Crystal record: SrNiMnAs2 (I-4m2)

This crystal was derived from SrCuMnAs2 (I-4m2; itself made from BaCu2As2 by substitution) by replacing Cu by Ni.

How was it computed?
r2SCAN: meta-GGA DFT (VASP), gave the structure
PBEsol: plane-wave DFT (GPAW), relaxed for itself
SevenNet-0: machine-learned potential, relaxed for itself
optB88-vdW: plane-wave DFT (VASP), at the r2SCAN geometry

Computing times, on virtual CPUs of a shared Intel Xeon server
Method | k-points | One run
r2SCAN (VASP) | 10×10×10 | not given
PBEsol (GPAW) | 10×10×10 | 2.8 min on 8 CPUs
optB88-vdW (VASP) | 10×10×10 | not given
LAK (VASP) | 10×10×10 | not given
SevenNet-0 | n/a | under 1 s on 1 CPU
One run is the wall time to compute the 5-atom cell from scratch, at fixed geometry with those k-points, plus any analysis of its bands, orbitals and charges, which differs between methods.

r2SCAN tends to overstate a metal's moments. The formation energy's elemental references include antiferromagnetic fcc Mn. The density of states is a broadened average over interpolated bands, and can be 20% or more from the value at the Fermi level itself. The spins were started parallel, and another order may lie lower.

Where are the atoms?
The crystal is tetragonal (I-4m2). Its primitive cell in POSCAR format:
SrNiMnAs2
1.0
0 -4.022 0
-4.022 0 0
2.011 -2.011 -6.1298
Mn Ni As Sr
1 1 2 1
Direct
0.25 0.25 0.5
0.75 0.75 0.5
0.6395 0.3605 0.7211
0.3605 0.6395 0.2789
0 0 0

What does the calculation predict?
Property | r2SCAN | PBEsol | SevenNet-0 | optB88-vdW
Formation energy (eV/atom) | −0.792 | −0.612 | −0.633 | n/a
Spin moment per atom (μB) | 0.61 | 0.58 | n/a | 0.59
Volume per atom (Å³) | 19.83 | 18.57 | 19.17 | n/a
Bulk modulus (GPa) | n/a | n/a | 53 | n/a
Density of states at E_F (states/eV per atom) | 0.48 | 0.61 | n/a | 0.57

It has no band gap in r2SCAN.

What is known of its stability?
At 0 K, SevenNet-0 finds no imaginary vibration in a supercell of 40 atoms.